Computed properties of ZrTaGa (Imma)

ZrTaGa was modelled from ZrTaAl (Imma) by replacing Al by Ga.

The geometry is from r2SCAN (our DFT code, 500 eV cutoff) under symmetry constraints. Values from the hybrid HSE06 (our DFT code) follow a separate relaxation.

Computing times, on virtual CPUs of a shared AMD EPYC server
Method | k-points | One run
r2SCAN (our DFT code) | 10×10×10 | 81 s on 1 CPU
rMS-RPBEl (VASP) | 10×10×10 | not given
r2SCAN+SOC (our DFT code) | 10×10×10 | 98 s on 2 CPUs
HSE06 (our DFT code) | 8×8×8 | 35 s on 8 CPUs
One run is the wall time to compute the 6-atom cell from scratch, at fixed geometry with those k-points, plus any analysis of its bands, orbitals and charges, which differs between methods.

The plasma energy is the unscreened one, from the bands' slopes on the Fermi surface, which was sampled on a fine grid of its own, and not on the k-mesh. It is not the plasmon's energy, which is shifted by transitions between bands. Among metals that have been measured, Drude fits to optical data mostly come within 10% of such values for simple and noble metals. They are up to about 40% lower for transition metals and their compounds, and lower still for strongly correlated ones. The mean over directions is a root mean square. Spin-orbit coupling can matter with Ta: in tests on metals with 5d elements, it lowered the plasma energy by 5% typically and 17% at most. The resistivity is only the part that phonons cause in a perfect, ordered crystal, by the Boltzmann equation with harmonic phonons and no thermal expansion. In tests, half of 74 compounds measured 1.1 to 2 times r2SCAN's value, or 1.2 to 2.1 times PBEsol's, in part from their defects. A quarter measured more, carbides often several times as much, and a few about a third less than was computed. Spin-orbit coupling is left out, and can matter with Ta: in tests with Ta, W, Re, Ir and Pt, leaving it out put the resistivity 4 to 36% low. With a mean free path under about 3 nm a real metal's resistivity begins to saturate. That is left out, and may be why PBEsol puts titanium's and vanadium's about 25% high. Vanadium's is 60% high in r2SCAN, which makes its coupling too strong. The mean over directions is the inverse of the mean conductivity, and is near a polycrystal's value. HSE06 tends to make a metal's bands too wide and its moments too large, so a GGA is often nearer to measurement.

The crystal is orthorhombic (Imma). Its primitive cell in extended XYZ format, in Å:
6
Lattice="-2.6413 2.7228 3.9144 2.6413 -2.7228 3.9144 2.6413 2.7228 -3.9144" pbc="T T T"
Ga 0 2.723 0
Ga 0 0 0
Zr 2.641 1.361 0.89
Zr 0 1.361 3.024
Ta 1.321 -1.361 1.957
Ta 1.321 1.361 -1.957

Method | Formation energy (eV/atom) | Volume per atom (Å³) | Resistivity from phonons at 300 K (mean over directions), in μΩ cm | Drude plasma energy (mean over directions), in eV
r2SCAN | −0.357 | 18.77 | 53.7 | 3.57
HSE06 | −0.366 | 18.80 | n/a | n/a

It has no band gap in r2SCAN, and the states at the Fermi level are mainly Zr d and Ta d. It has none in HSE06 either.

At 0 K, r2SCAN finds no imaginary vibration in a supercell of 48 atoms.